Relaxed structures: Li3Sb

In Li3Sb, every Sb atom was replaced by N, P, As or Bi. Each began in the structure of Li3Sb, and the atoms and the lattice relaxed within its symmetry.

Li3As (P63/mmc), held on the lattice of Li3Sb, relaxed in PBEsol (VASP):
{"group": "P6_3/mmc", "cell": {"a": 4.643, "c": 8.258}, "sites": [["As", "2c", "1/3", "2/3", 0.25], ["Li", "2b", 0, 0, 0.25], ["Li", "4f", "1/3", "2/3", 0.5822]]}
